Relaxed structures: Au3InAl

Films of Au3InAl with (010) faces were cut to different thicknesses. Each has the bulk's composition, and bare surfaces. Indices refer to the conventional cell of the ordered crystal (P21/m). The in-plane lattice was held at the bulk's, and all atoms relaxed.

Au3InAl (P21/m), relaxed in PBEsol (VASP):
{"group": "P2_1/m", "cell": {"a": 5.423, "b": 4.265, "c": 8.031, "beta": 91.84}, "sites": [["Al", "2e", 0.1681, 0.75, 0.9056], ["Au", "2e", 0.0442, 0.75, 0.2212], ["Au", "2e", 0.1511, 0.75, 0.5767], ["Au", "2e", 0.3456, 0.25, 0.0719], ["In", "2e", 0.4684, 0.25, 0.6617]]}

The (010) surface of Au3InAl (P21/m), 4.3 Å film, relaxed in r2SCAN (VASP):
10
Lattice="8.0854 0.0043 0 -0.1473 5.4363 0 0 0 15.1355" pbc="T T F"
In 2.627 2.918 6.188
Au 7.796 3.585 6.276
Au 1.723 0.309 6.529
Al 7.281 1.071 6.558
Au 4.653 0.979 6.684
Au 3.285 4.462 8.451
Al 0.657 4.37 8.578
Au 6.215 5.131 8.607
Au 0.142 1.855 8.859
In 5.311 2.523 8.947

The (010) surface of Au3InAl (P21/m), 4.3 Å film, relaxed in PBEsol (VASP):
10
Lattice="8.0314 -0.0169 0 -0.1605 5.4198 0 0 0 15.1355" pbc="T T F"
In 2.429 2.829 6.338
Au 1.717 0.189 6.48
Al 7.169 0.965 6.474
Au 7.544 3.584 6.453
Au 4.532 0.974 6.691
Au 3.339 4.429 8.445
Au 0.327 1.819 8.682
Al 0.702 4.438 8.661
Au 6.154 5.214 8.656
In 5.442 2.574 8.797

The (010) surface of Au3InAl (P21/m), 6.4 Å film, relaxed in r2SCAN (VASP):
15
Lattice="8.0854 0.0043 0 -0.1473 5.4363 0 0 0 17.271" pbc="T T F"
In 2.558 2.939 6.244
Au 1.798 0.223 6.48
Au 4.583 0.933 6.537
Al 7.244 0.893 6.483
Au 7.614 3.568 6.556
Au 0.487 1.807 8.635
In 5.372 2.578 8.635
Au 3.274 4.403 8.635
Al 0.686 4.554 8.635
Au 6.094 5.22 8.635
Au 4.583 0.933 10.734
Au 7.614 3.568 10.715
Au 1.798 0.223 10.791
Al 7.244 0.893 10.788
In 2.558 2.939 11.026

The (010) surface of Au3InAl (P21/m), 6.4 Å film, relaxed in PBEsol (VASP):
15
Lattice="8.0314 -0.0169 0 -0.1605 5.4198 0 0 0 17.271" pbc="T T F"
Al 7.194 0.922 6.438
In 2.499 2.855 6.441
Au 1.753 0.156 6.455
Au 4.517 0.882 6.627
Au 7.487 3.557 6.586
Au 0.517 1.809 8.635
In 5.402 2.614 8.635
Al 0.72 4.504 8.635
Au 3.321 4.463 8.635
Au 6.129 5.261 8.635
Au 4.517 0.882 10.644
Au 7.487 3.557 10.685
Au 1.753 0.156 10.816
Al 7.194 0.922 10.833
In 2.499 2.855 10.83

The (010) surface of Au3InAl (P21/m), 8.5 Å film, relaxed in r2SCAN (VASP):
20
Lattice="8.0854 0.0043 0 -0.1473 5.4363 0 0 0 19.4065" pbc="T T F"
In 2.629 3.04 6.178
Al 7.364 1.056 6.436
Au 7.833 3.627 6.425
Au 1.826 0.348 6.489
Au 4.663 1.08 6.592
Au 3.324 4.596 8.548
Au 6.209 5.254 8.485
Al 0.708 4.58 8.648
Au 0.566 1.878 8.724
In 5.315 2.621 8.788
In 2.624 2.819 10.618
Au 7.373 3.562 10.682
Al 7.23 0.86 10.759
Au 1.729 0.187 10.921
Au 4.614 0.845 10.858
Au 3.275 4.36 12.814
Au 6.112 5.093 12.917
Au 0.106 1.814 12.982
Al 0.574 4.385 12.97
In 5.309 2.401 13.228

The (010) surface of Au3InAl (P21/m), 8.5 Å film, relaxed in PBEsol (VASP):
20
Lattice="8.0314 -0.0169 0 -0.1605 5.4198 0 0 0 19.4065" pbc="T T F"
In 2.549 2.998 6.319
Al 7.275 1.037 6.436
Au 1.787 0.311 6.51
Au 7.691 3.614 6.476
Au 4.572 1.034 6.636
Au 6.133 5.233 8.507
Au 3.291 4.601 8.6
Au 0.554 1.863 8.716
Al 0.682 4.549 8.663
In 5.283 2.611 8.768
In 2.588 2.792 10.639
Al 7.189 0.854 10.743
Au 7.317 3.54 10.691
Au 4.58 0.802 10.807
Au 1.738 0.17 10.9
Au 3.299 4.369 12.771
Au 0.18 1.788 12.931
Au 6.084 5.092 12.897
Al 0.596 4.366 12.97
In 5.322 2.405 13.088
